Relaxed structures: Sn3GeSi8

One point defect at a time was put into Sn3GeSi8: Si vacancy (site 1 of 8); Sn-on-Si antisite (site 4 of 8); Ge-on-Sn antisite (site 2 of 3). The perfect cell has 36 atoms. Its lattice was held, and the atoms relaxed.

A neutral Si vacancy (site 1 of 8) in Sn3GeSi8 (Cm), 36-atom cell, relaxed in PBEsol (VASP):
35
Lattice="-7.5022 -6.0423 0.0029 -7.5022 6.0423 0.0029 2.658 0 -9.3059" pbc="T T T"
Ge -0.456 -2.052 -9.009
Ge -7.988 0 -9
Ge -0.456 2.052 -9.009
Sn -4.034 -4.009 -8.59
Sn -4.034 4.009 -8.59
Sn -3.979 0 -8.457
Si -11.701 0 -7.025
Si -4.133 -2.003 -6.856
Si -4.133 2.003 -6.856
Si -7.609 -4.012 -6.589
Si -7.592 0 -6.61
Si -7.609 4.012 -6.589
Si 1.118 0 -6.076
Si -6.37 -2.002 -5.956
Si -6.37 2.002 -5.956
Si -9.797 0 -5.638
Si -2.216 -1.809 -5.402
Si -2.216 1.809 -5.402
Sn -10.034 -2.017 -4.039
Sn -10.034 2.017 -4.039
Sn -13.768 0 -3.459
Sn -5.99 -1.939 -3.356
Sn -5.99 1.939 -3.356
Sn -1.729 0 -3.088
Si -4.762 -4.083 -2.694
Si -4.762 4.083 -2.694
Si -4.428 0 -2.625
Si -8.304 -1.958 -2.142
Si -8.304 1.958 -2.142
Si -8.611 -4.042 -1.07
Si -8.611 4.042 -1.07
Si -8.545 0 -0.864
Si -11.848 -2.002 -0.378
Si -11.848 2.002 -0.378
Si -4.312 0 -0.287

A neutral Sn-on-Si antisite (site 4 of 8) in Sn3GeSi8 (Cm), 36-atom cell, relaxed in PBEsol (VASP):
36
Lattice="-7.5022 -6.0423 0.0029 -7.5022 6.0423 0.0029 2.658 0 -9.3059" pbc="T T T"
Ge -0.446 -2.029 -8.996
Ge -7.937 0 -8.997
Ge -0.446 2.029 -8.996
Sn -3.899 -4.014 -8.507
Sn -3.934 0 -8.467
Sn -3.899 4.014 -8.507
Si -11.505 0 -6.982
Si -4.196 -2.028 -6.932
Si -4.196 2.028 -6.932
Si -7.68 -3.898 -6.616
Si -7.55 0 -6.604
Si -7.68 3.898 -6.616
Si -6.386 -1.987 -5.974
Sn 1.133 0 -5.952
Si -6.386 1.987 -5.974
Si -2.303 -2.038 -5.538
Si -9.678 0 -5.534
Si -2.303 2.038 -5.538
Sn -10.003 -1.998 -3.98
Sn -2.495 0 -4.003
Sn -10.003 1.998 -3.98
Sn -6.064 -2.01 -3.375
Sn -6.064 2.01 -3.375
Sn -13.562 0 -3.202
Si -4.673 -4.013 -2.646
Si -4.677 0 -2.646
Si -4.673 4.013 -2.646
Si -8.288 -2.018 -2.102
Si -0.83 0 -2.077
Si -8.288 2.018 -2.102
Si -8.495 0 -0.869
Si -8.512 -4.025 -0.849
Si -8.512 4.025 -0.849
Si -11.763 -2.027 -0.357
Si -11.763 2.027 -0.357
Si -4.279 0 -0.326

A neutral Ge-on-Sn antisite (site 2 of 3) in Sn3GeSi8 (Cm), 36-atom cell, relaxed in PBEsol (VASP):
36
Lattice="-7.5022 -6.0423 0.0029 -7.5022 6.0423 0.0029 2.658 0 -9.3059" pbc="T T T"
Ge -0.436 -2.013 -8.978
Ge -7.941 0 -8.982
Ge -0.436 2.013 -8.978
Sn -3.934 -4.026 -8.471
Sn -3.916 0 -8.497
Sn -3.934 4.026 -8.471
Si -4.172 -1.995 -6.905
Si -11.683 0 -6.919
Si -4.172 1.995 -6.905
Si -7.617 -4.047 -6.563
Si -7.6 0 -6.586
Si -7.617 4.047 -6.563
Si -6.395 -2.017 -5.972
Si 1.122 0 -5.972
Si -6.395 2.017 -5.972
Si -2.279 -1.914 -5.459
Si -9.768 0 -5.541
Si -2.279 1.914 -5.459
Sn -9.996 -2.029 -3.982
Ge -2.479 0 -3.989
Sn -9.996 2.029 -3.982
Sn -6.024 -1.992 -3.38
Sn -13.588 0 -3.37
Sn -6.024 1.992 -3.38
Si -4.55 0 -2.729
Si -4.686 -4.036 -2.647
Si -4.686 4.036 -2.647
Si -0.87 0 -2.198
Si -8.266 -2.002 -2.113
Si -8.266 2.002 -2.113
Si -8.509 -4.033 -0.888
Si -8.507 0 -0.865
Si -8.509 4.033 -0.888
Si -4.256 0 -0.378
Si -11.785 -2.015 -0.33
Si -11.785 2.015 -0.33
